Monoclinic La4AgAuSn4 from first principles

La4AgAuSn4 was modelled from La2AgSi2 (C2/m) by replacing 50% of the Ag by Au in an ordered pattern, then replacing Si by Sn.

The geometry is from PBEsol (VASP, 500 eV cutoff) under symmetry constraints. Values from the machine-learned potential PET-OMAD-S follow a separate relaxation.

Computing times, on virtual CPUs of a shared Intel Xeon server
Method | k-points | One run
PBEsol (VASP) | 8×8×3 | 2.9 min on 12 CPUs
PET-OMAD-S | n/a | under 1 s on 1 CPU
One run is the wall time to compute the 10-atom cell from scratch, at fixed geometry with those k-points, plus any analysis of its bands, orbitals and charges, which differs between methods.

The density of states is a broadened average over interpolated bands, and can be 20% or more from the value at the Fermi level itself.

Property | Method and value
Formation energy (eV/atom) | PBEsol gives −0.785, PET-OMAD-S gives −0.814
Volume per atom (Å³) | PBEsol gives 27.28, PET-OMAD-S gives 27.25
Bulk modulus (GPa) | PET-OMAD-S gives 63
Density of states at E_F (states/eV per atom) | PBEsol gives 0.83

It has no band gap in PBEsol. PBEsol in the program GPAW has no result, as it didn't converge within the allowed steps.

At 0 K, PET-OMAD-S finds no imaginary vibration in a supercell of 40 atoms.

The crystal is monoclinic (Cm). Its primitive cell in fractional coordinates:
a, b, c = 6.214, 6.214, 11.876 Å; α, β, γ = 119.45°, 119.45°, 44.62°
Sn 0.0821 0.0821 0.9346
Sn 0.9171 0.9171 0.0644
Sn 0.3555 0.3555 0.3846
Sn 0.645 0.645 0.6159
Au 0.3741 0.3741 0.1581
Ag 0.6277 0.6277 0.844
La 0.0744 0.0744 0.3902
La 0.9235 0.9235 0.6061
La 0.3225 0.3225 0.8332
La 0.6781 0.6781 0.169